Relaxed structures: MgAg2Zn

Films of MgAg2Zn with (110) faces were cut to different thicknesses. Each has the bulk's composition, and bare surfaces. The in-plane lattice was held at the bulk's, and all atoms relaxed.

The (110) surface of MgAg2Zn (Fm-3m), 4.5 Å film, relaxed in r2SCAN:
8
Lattice="4.5408 0 0 0 6.4216 0 0 0 15.2546" pbc="T T F"
Mg 2.27 3.211 6.333
Ag 0 1.483 6.529
Ag 0 4.938 6.529
Zn 2.27 0 6.657
Zn 0 3.211 8.597
Ag 2.27 1.727 8.726
Ag 2.27 4.694 8.726
Mg 0 0 8.921

The (110) surface of MgAg2Zn (Fm-3m), 4.5 Å film, relaxed in PBEsol:
8
Lattice="4.51 0 0 0 6.3781 0 0 0 15.2546" pbc="T T F"
Mg 2.255 3.189 6.291
Zn 2.255 0 6.628
Ag 0 1.469 6.574
Ag 0 4.909 6.574
Zn 0 3.189 8.627
Ag 2.255 1.72 8.68
Ag 2.255 4.658 8.68
Mg 0 0 8.963

The (110) surface of MgAg2Zn (Fm-3m), 6.8 Å film, relaxed in r2SCAN:
12
Lattice="4.5408 0 0 0 6.4216 0 0 0 17.5092" pbc="T T F"
Mg 2.27 3.211 6.243
Ag 0 1.558 6.495
Ag 0 4.864 6.495
Zn 2.27 0 6.607
Mg 0 0 8.755
Ag 2.27 1.729 8.755
Zn 0 3.211 8.755
Ag 2.27 4.692 8.755
Zn 2.27 0 10.903
Ag 0 1.558 11.014
Ag 0 4.864 11.014
Mg 2.27 3.211 11.266

The (110) surface of MgAg2Zn (Fm-3m), 6.8 Å film, relaxed in PBEsol:
12
Lattice="4.51 0 0 0 6.3781 0 0 0 17.5092" pbc="T T F"
Mg 2.255 3.189 6.25
Ag 0 1.546 6.522
Ag 0 4.832 6.522
Zn 2.255 0 6.616
Mg 0 0 8.755
Ag 2.255 1.719 8.755
Zn 0 3.189 8.755
Ag 2.255 4.659 8.755
Zn 2.255 0 10.893
Ag 0 1.546 10.987
Ag 0 4.832 10.987
Mg 2.255 3.189 11.259

The (110) surface of MgAg2Zn (Fm-3m), 9.0 Å film, relaxed in r2SCAN:
16
Lattice="4.5408 0 0 0 6.4216 0 0 0 19.7638" pbc="T T F"
Mg 2.27 3.211 6.315
Zn 2.27 0 6.512
Ag 0 1.525 6.514
Ag 0 4.896 6.514
Ag 2.27 1.652 8.734
Zn 0 3.211 8.72
Ag 2.27 4.77 8.734
Mg 0 0 8.771
Zn 2.27 0 11.044
Ag 0 1.559 11.03
Mg 2.27 3.211 10.993
Ag 0 4.863 11.03
Ag 2.27 1.686 13.25
Ag 2.27 4.736 13.25
Zn 0 3.211 13.252
Mg 0 0 13.449

The (110) surface of MgAg2Zn (Fm-3m), 9.0 Å film, relaxed in PBEsol:
16
Lattice="4.51 0 0 0 6.3781 0 0 0 19.7638" pbc="T T F"
Mg 2.255 3.189 6.281
Zn 2.255 0 6.505
Ag 0 1.514 6.558
Ag 0 4.864 6.558
Ag 2.255 1.646 8.696
Ag 2.255 4.732 8.696
Mg 0 0 8.815
Zn 0 3.189 8.759
Mg 2.255 3.189 10.949
Zn 2.255 0 11.005
Ag 0 1.543 11.068
Ag 0 4.835 11.068
Ag 2.255 1.675 13.206
Ag 2.255 4.703 13.206
Zn 0 3.189 13.259
Mg 0 0 13.482

The (110) surface of MgAg2Zn (Fm-3m), 11.3 Å film, relaxed in r2SCAN:
20
Lattice="4.5408 0 0 0 6.4216 0 0 0 22.0183" pbc="T T F"
Mg 2.27 3.211 6.318
Zn 2.27 0 6.51
Ag 0 1.525 6.501
Ag 0 4.897 6.501
Ag 2.27 1.647 8.742
Zn 0 3.211 8.664
Ag 2.27 4.775 8.742
Mg 0 0 8.78
Zn 2.27 0 11.009
Ag 0 1.638 11.009
Mg 2.27 3.211 11.009
Ag 0 4.784 11.009
Mg 0 0 13.238
Ag 2.27 1.647 13.276
Ag 2.27 4.775 13.276
Zn 0 3.211 13.355
Zn 2.27 0 15.509
Ag 0 1.525 15.517
Ag 0 4.897 15.517
Mg 2.27 3.211 15.7

The (110) surface of MgAg2Zn (Fm-3m), 11.3 Å film, relaxed in PBEsol:
20
Lattice="4.51 0 0 0 6.3781 0 0 0 22.0183" pbc="T T F"
Mg 2.255 3.189 6.323
Zn 2.255 0 6.537
Ag 0 1.514 6.541
Ag 0 4.864 6.541
Ag 2.255 1.64 8.746
Zn 0 3.189 8.688
Ag 2.255 4.738 8.746
Mg 0 0 8.802
Zn 2.255 0 11.009
Ag 0 1.63 11.009
Mg 2.255 3.189 11.009
Ag 0 4.748 11.009
Mg 0 0 13.216
Ag 2.255 1.64 13.273
Zn 0 3.189 13.33
Ag 2.255 4.738 13.273
Zn 2.255 0 15.481
Ag 0 1.514 15.477
Ag 0 4.864 15.477
Mg 2.255 3.189 15.695
